Relaxed structures: Co7Cu

In Co7Cu, one Cu atom in 4 was replaced by Zn, Ag or Au. All runs used one cell of 32 atoms, in which the atoms and the lattice relaxed.

Zn substituting for Cu in Co7Cu (Fm-3m), 1 in 4, spin-polarized, relaxed in PBEsol:
{"group": "Pm-3m", "cell": {"a": 6.962}, "sites": [["Co", "1a", 0, 0, 0], ["Co", "3c", 0, 0.5, 0.5], ["Co", "12i", 0, 0.25, 0.25], ["Co", "12j", 0.2481, 0.2481, 0.5], ["Cu", "3d", 0, 0, 0.5], ["Zn", "1b", 0.5, 0.5, 0.5]]}

Zn substituting for Cu in Co7Cu (Fm-3m), 1 in 4, spin-polarized, relaxed in r2SCAN:
{"group": "Pm-3m", "cell": {"a": 7.051}, "sites": [["Co", "1a", 0, 0, 0], ["Co", "3c", 0, 0.5, 0.5], ["Co", "12i", 0, 0.2493, 0.2493], ["Co", "12j", 0.248, 0.248, 0.5], ["Cu", "3d", 0, 0, 0.5], ["Zn", "1b", 0.5, 0.5, 0.5]]}

Ag substituting for Cu in Co7Cu (Fm-3m), 1 in 4, spin-polarized, relaxed in PBEsol:
{"group": "Pm-3m", "cell": {"a": 6.992}, "sites": [["Ag", "1b", 0.5, 0.5, 0.5], ["Co", "1a", 0, 0, 0], ["Co", "3c", 0, 0.5, 0.5], ["Co", "12i", 0, 0.2496, 0.2496], ["Co", "12j", 0.2443, 0.2443, 0.5], ["Cu", "3d", 0, 0, 0.5]]}

Ag substituting for Cu in Co7Cu (Fm-3m), 1 in 4, spin-polarized, relaxed in r2SCAN:
{"group": "Pm-3m", "cell": {"a": 7.076}, "sites": [["Ag", "1b", 0.5, 0.5, 0.5], ["Co", "1a", 0, 0, 0], ["Co", "3c", 0, 0.5, 0.5], ["Co", "12i", 0, 0.2484, 0.2484], ["Co", "12j", 0.2442, 0.2442, 0.5], ["Cu", "3d", 0, 0, 0.5]]}

Au substituting for Cu in Co7Cu (Fm-3m), 1 in 4, spin-polarized, relaxed in PBEsol:
{"group": "Pm-3m", "cell": {"a": 6.997}, "sites": [["Au", "1b", 0.5, 0.5, 0.5], ["Co", "1a", 0, 0, 0], ["Co", "3c", 0, 0.5, 0.5], ["Co", "12i", 0, 0.2494, 0.2494], ["Co", "12j", 0.244, 0.244, 0.5], ["Cu", "3d", 0, 0, 0.5]]}

Au substituting for Cu in Co7Cu (Fm-3m), 1 in 4, spin-polarized, relaxed in r2SCAN:
{"group": "Pm-3m", "cell": {"a": 7.079}, "sites": [["Au", "1b", 0.5, 0.5, 0.5], ["Co", "1a", 0, 0, 0], ["Co", "3c", 0, 0.5, 0.5], ["Co", "12i", 0, 0.2485, 0.2485], ["Co", "12j", 0.244, 0.244, 0.5], ["Cu", "3d", 0, 0, 0.5]]}
